Relaxed structures: Cu3Al2

Films of Cu3Al2 with (001) faces were cut to different thicknesses. Each has the bulk's composition, and bare surfaces. Indices refer to the conventional cell of the ordered crystal (C2/m). On the cubic axes of the simpler crystal in which Al and Cu aren't told apart, (001) is of the type {210}. The in-plane lattice was held at the bulk's, and all atoms relaxed.

Cu3Al2 (C2/m), relaxed in PBE (VASP):
{"group": "C2/m", "cell": {"a": 8.274, "b": 3.678, "c": 5.921, "beta": 133.49}, "sites": [["Al", "4i", 0.0881, 0.5, 0.2946], ["Cu", "2c", 0, 0, 0.5], ["Cu", "4i", 0.1994, 0, 0.1061]]}

The (001) surface of Cu3Al2 (C2/m), 4.3 Å film, relaxed in PBE (VASP):
5
Lattice="4.5273 0.0073 0 -1.5 3.359 0 0 0 16.3931" pbc="T T F"
Cu 1.937 2.879 6.753
Al -0.35 1.858 7.133
Cu 1.853 0.828 8.197
Al 2.557 3.156 9.26
Cu 0.27 2.135 9.64

The (001) surface of Cu3Al2 (C2/m), 8.6 Å film, relaxed in PBE (VASP):
10
Lattice="4.5273 0.0073 0 -1.5 3.359 0 0 0 20.6969" pbc="T T F"
Cu 1.826 2.83 6.746
Al -0.441 1.817 7.155
Cu 1.693 0.756 8.152
Al 2.498 3.13 9.108
Cu 0.28 2.139 9.884
Cu 2.606 1.164 10.813
Al 0.388 0.173 11.589
Cu 1.193 2.547 12.544
Al 3.327 1.486 13.542
Cu 1.06 0.474 13.951

The (001) surface of Cu3Al2 (C2/m), 12.9 Å film, relaxed in PBE (VASP):
15
Lattice="4.5273 0.0073 0 -1.5 3.359 0 0 0 25.0006" pbc="T T F"
Cu 1.839 2.836 6.741
Al -0.433 1.821 7.171
Cu 1.705 0.761 8.165
Al 2.493 3.128 9.107
Cu 0.256 2.129 9.878
Cu 2.572 1.148 10.81
Al 0.349 0.156 11.612
Cu 1.033 2.476 12.5
Al 3.217 1.436 13.389
Cu 0.994 0.444 14.191
Cu 1.81 2.823 15.123
Al -0.427 1.824 15.894
Cu 1.861 0.831 16.835
Al 2.499 3.13 17.829
Cu 0.227 2.116 18.259
